Relaxed structures: CuZn2Al

In CuZn2Al, every Al atom was replaced by Si, Ga or Ge. Each began in the structure of CuZn2Al, and the atoms and the lattice relaxed within its symmetry.

CuZn2Al (Pmm2), relaxed in PBEsol (our DFT code):
{"group": "Pmm2", "cell": {"a": 2.728, "b": 4.237, "c": 4.665}, "sites": [["Al", "1d", 0.5, 0.5, 0.8504], ["Cu", "1a", 0, 0, 0.0016], ["Zn", "1b", 0, 0.5, 0.3407], ["Zn", "1c", 0.5, 0, 0.499]]}

CuZn2Al (Pmm2), relaxed in optB88-vdW (VASP):
{"group": "Pmm2", "cell": {"a": 2.785, "b": 4.295, "c": 4.762}, "sites": [["Al", "1d", 0.5, 0.5, 0.8509], ["Cu", "1a", 0, 0, 0.0002], ["Zn", "1b", 0, 0.5, 0.3403], ["Zn", "1c", 0.5, 0, 0.5004]]}

CuZn2Al (Pmm2), relaxed in OFR2 (VASP):
{"group": "Pmm2", "cell": {"a": 2.722, "b": 4.235, "c": 4.659}, "sites": [["Al", "1d", 0.5, 0.5, 0.8497], ["Cu", "1a", 0, 0, 0.0018], ["Zn", "1b", 0, 0.5, 0.3405], ["Zn", "1c", 0.5, 0, 0.4998]]}

CuZn2Al (Pmm2), relaxed in r2SCAN+SOC (our DFT code):
{"group": "Pmm2", "cell": {"a": 2.732, "b": 4.246, "c": 4.68}, "sites": [["Al", "1d", 0.5, 0.5, 0.85], ["Cu", "1a", 0, 0, 0.0014], ["Zn", "1b", 0, 0.5, 0.3406], ["Zn", "1c", 0.5, 0, 0.4998]]}

CuZn2Al (Pmm2), relaxed in HSE12s (our DFT code):
{"group": "Pmm2", "cell": {"a": 2.805, "b": 4.271, "c": 4.791}, "sites": [["Al", "1d", 0.5, 0.5, 0.8499], ["Cu", "1a", 0, 0, 0.0017], ["Zn", "1b", 0, 0.5, 0.3385], ["Zn", "1c", 0.5, 0, 0.5017]]}

CuZn2Al (Pmm2), relaxed in HSE06 (our DFT code):
{"group": "Pmm2", "cell": {"a": 2.794, "b": 4.243, "c": 4.779}, "sites": [["Al", "1d", 0.5, 0.5, 0.8505], ["Cu", "1a", 0, 0, 0.0014], ["Zn", "1b", 0, 0.5, 0.3391], ["Zn", "1c", 0.5, 0, 0.5008]]}

CuZn2Al (Pmm2), relaxed in LDA (CP2K):
{"group": "Pmm2", "cell": {"a": 2.701, "b": 4.196, "c": 4.619}, "sites": [["Al", "1d", 0.5, 0.5, 0.8504], ["Cu", "1a", 0, 0, 0.0011], ["Zn", "1b", 0, 0.5, 0.3408], ["Zn", "1c", 0.5, 0, 0.4996]]}

CuZn2Si (Pmm2), relaxed in PBEsol (our DFT code):
{"group": "Pmm2", "cell": {"a": 2.589, "b": 4.292, "c": 4.85}, "sites": [["Cu", "1a", 0, 0, 0.9939], ["Si", "1d", 0.5, 0.5, 0.8565], ["Zn", "1b", 0, 0.5, 0.3418], ["Zn", "1c", 0.5, 0, 0.4996]]}

CuZn2Si (Pmm2), relaxed in LDA (CP2K):
{"group": "Pmm2", "cell": {"a": 2.561, "b": 4.292, "c": 4.793}, "sites": [["Cu", "1a", 0, 0, 0.994], ["Si", "1d", 0.5, 0.5, 0.8563], ["Zn", "1b", 0, 0.5, 0.3434], ["Zn", "1c", 0.5, 0, 0.4981]]}

CuZn2Ga (Pmm2), relaxed in PBEsol (our DFT code):
{"group": "Pmm2", "cell": {"a": 2.751, "b": 4.138, "c": 4.806}, "sites": [["Cu", "1a", 0, 0, 0.0081], ["Ga", "1d", 0.5, 0.5, 0.85], ["Zn", "1b", 0, 0.5, 0.3358], ["Zn", "1c", 0.5, 0, 0.4979]]}

CuZn2Ga (Pmm2), relaxed in optB88-vdW (VASP):
{"group": "Pmm2", "cell": {"a": 2.822, "b": 4.19, "c": 4.957}, "sites": [["Cu", "1a", 0, 0, 0.0082], ["Ga", "1d", 0.5, 0.5, 0.8514], ["Zn", "1b", 0, 0.5, 0.3351], ["Zn", "1c", 0.5, 0, 0.4971]]}

CuZn2Ga (Pmm2), relaxed in OFR2 (VASP):
{"group": "Pmm2", "cell": {"a": 2.745, "b": 4.117, "c": 4.837}, "sites": [["Cu", "1a", 0, 0, 0.0071], ["Ga", "1d", 0.5, 0.5, 0.8508], ["Zn", "1b", 0, 0.5, 0.3349], ["Zn", "1c", 0.5, 0, 0.499]]}

CuZn2Ga (Pmm2), relaxed in r2SCAN+SOC (our DFT code):
{"group": "Pmm2", "cell": {"a": 2.761, "b": 4.153, "c": 4.823}, "sites": [["Cu", "1a", 0, 0, 0.0084], ["Ga", "1d", 0.5, 0.5, 0.8496], ["Zn", "1b", 0, 0.5, 0.3352], ["Zn", "1c", 0.5, 0, 0.4986]]}

CuZn2Ga (Pmm2), relaxed in HSE12s (our DFT code):
{"group": "Pmm2", "cell": {"a": 2.836, "b": 4.236, "c": 4.857}, "sites": [["Cu", "1a", 0, 0, 0.0084], ["Ga", "1d", 0.5, 0.5, 0.8482], ["Zn", "1b", 0, 0.5, 0.3334], ["Zn", "1c", 0.5, 0, 0.5019]]}

CuZn2Ga (Pmm2), relaxed in HSE06 (our DFT code):
{"group": "Pmm2", "cell": {"a": 2.83, "b": 4.214, "c": 4.835}, "sites": [["Cu", "1a", 0, 0, 0.0089], ["Ga", "1d", 0.5, 0.5, 0.8482], ["Zn", "1b", 0, 0.5, 0.3338], ["Zn", "1c", 0.5, 0, 0.501]]}

CuZn2Ga (Pmm2), relaxed in LDA (CP2K):
{"group": "Pmm2", "cell": {"a": 2.728, "b": 4.091, "c": 4.774}, "sites": [["Cu", "1a", 0, 0, 0.0083], ["Ga", "1d", 0.5, 0.5, 0.8497], ["Zn", "1b", 0, 0.5, 0.336], ["Zn", "1c", 0.5, 0, 0.4978]]}

CuZn2Ge (Pmm2), unstable to distortion according to a learned potential, relaxed in PBEsol (our DFT code):
{"group": "Pmm2", "cell": {"a": 2.889, "b": 4.154, "c": 4.801}, "sites": [["Cu", "1a", 0, 0, 0.0193], ["Ge", "1d", 0.5, 0.5, 0.8486], ["Zn", "1b", 0, 0.5, 0.3399], ["Zn", "1c", 0.5, 0, 0.4841]]}

CuZn2Ge (Pmm2), unstable to distortion according to a learned potential, relaxed in optB88-vdW (VASP):
{"group": "Pmm2", "cell": {"a": 2.927, "b": 4.119, "c": 5.169}, "sites": [["Cu", "1a", 0, 0, 0.0284], ["Ge", "1d", 0.5, 0.5, 0.849], ["Zn", "1b", 0, 0.5, 0.3395], ["Zn", "1c", 0.5, 0, 0.4749]]}

CuZn2Ge (Pmm2), unstable to distortion according to a learned potential, relaxed in r2SCAN+SOC (our DFT code):
{"group": "Pmm2", "cell": {"a": 2.933, "b": 4.105, "c": 4.879}, "sites": [["Cu", "1a", 0, 0, 0.0258], ["Ge", "1d", 0.5, 0.5, 0.8462], ["Zn", "1b", 0, 0.5, 0.339], ["Zn", "1c", 0.5, 0, 0.4808]]}

CuZn2Ge (Pmm2), unstable to distortion according to a learned potential, relaxed in HSE12s (our DFT code):
{"group": "Pmm2", "cell": {"a": 3.007, "b": 4.18, "c": 4.888}, "sites": [["Cu", "1a", 0, 0, 0.0196], ["Ge", "1d", 0.5, 0.5, 0.8462], ["Zn", "1b", 0, 0.5, 0.3361], ["Zn", "1c", 0.5, 0, 0.4899]]}

CuZn2Ge (Pmm2), unstable to distortion according to a learned potential, relaxed in HSE06 (our DFT code):
{"group": "Pmm2", "cell": {"a": 2.977, "b": 4.16, "c": 4.911}, "sites": [["Cu", "1a", 0, 0, 0.0207], ["Ge", "1d", 0.5, 0.5, 0.8473], ["Zn", "1b", 0, 0.5, 0.3373], ["Zn", "1c", 0.5, 0, 0.4865]]}

CuZn2Ge (Pmm2), unstable to distortion according to a learned potential, relaxed in LDA (CP2K):
{"group": "Pmm2", "cell": {"a": 2.877, "b": 4.049, "c": 4.837}, "sites": [["Cu", "1a", 0, 0, 0.0232], ["Ge", "1d", 0.5, 0.5, 0.848], ["Zn", "1b", 0, 0.5, 0.34], ["Zn", "1c", 0.5, 0, 0.4806]]}

CuZn2Si (Pmm2), held on the lattice of CuZn2Al, relaxed in r2SCAN (our DFT code):
{"group": "Pmm2", "cell": {"a": 2.732, "b": 4.246, "c": 4.681}, "sites": [["Cu", "1a", 0, 0, 0.004], ["Si", "1d", 0.5, 0.5, 0.8487], ["Zn", "1b", 0, 0.5, 0.3357], ["Zn", "1c", 0.5, 0, 0.5033]]}

CuZn2Si (Pmm2), held on the lattice of CuZn2Al, relaxed in PBEsol (our DFT code):
{"group": "Pmm2", "cell": {"a": 2.728, "b": 4.237, "c": 4.665}, "sites": [["Cu", "1a", 0, 0, 0.003], ["Si", "1d", 0.5, 0.5, 0.8495], ["Zn", "1b", 0, 0.5, 0.3372], ["Zn", "1c", 0.5, 0, 0.5021]]}

CuZn2Si (Pmm2), held on the lattice of CuZn2Al, relaxed in optB88-vdW (VASP):
{"group": "Pmm2", "cell": {"a": 2.784, "b": 4.295, "c": 4.764}, "sites": [["Cu", "1a", 0, 0, 0.0041], ["Si", "1d", 0.5, 0.5, 0.8497], ["Zn", "1b", 0, 0.5, 0.3369], ["Zn", "1c", 0.5, 0, 0.5011]]}

CuZn2Si (Pmm2), held on the lattice of CuZn2Al, relaxed in r2SCAN+SOC (our DFT code):
{"group": "Pmm2", "cell": {"a": 2.732, "b": 4.246, "c": 4.68}, "sites": [["Cu", "1a", 0, 0, 0.004], ["Si", "1d", 0.5, 0.5, 0.8487], ["Zn", "1b", 0, 0.5, 0.3357], ["Zn", "1c", 0.5, 0, 0.5033]]}

CuZn2Si (Pmm2), held on the lattice of CuZn2Al, relaxed in HSE12s (our DFT code):
{"group": "Pmm2", "cell": {"a": 2.803, "b": 4.278, "c": 4.787}, "sites": [["Cu", "1a", 0, 0, 0.0065], ["Si", "1d", 0.5, 0.5, 0.8467], ["Zn", "1b", 0, 0.5, 0.333], ["Zn", "1c", 0.5, 0, 0.5056]]}

CuZn2Si (Pmm2), held on the lattice of CuZn2Al, relaxed in HSE06 (our DFT code):
{"group": "Pmm2", "cell": {"a": 2.796, "b": 4.243, "c": 4.776}, "sites": [["Cu", "1a", 0, 0, 0.0049], ["Si", "1d", 0.5, 0.5, 0.8486], ["Zn", "1b", 0, 0.5, 0.3346], ["Zn", "1c", 0.5, 0, 0.5036]]}

CuZn2Si (Pmm2), held on the lattice of CuZn2Al, relaxed in LDA (CP2K):
{"group": "Pmm2", "cell": {"a": 2.7, "b": 4.196, "c": 4.62}, "sites": [["Cu", "1a", 0, 0, 0.004], ["Si", "1d", 0.5, 0.5, 0.8487], ["Zn", "1b", 0, 0.5, 0.3378], ["Zn", "1c", 0.5, 0, 0.5013]]}
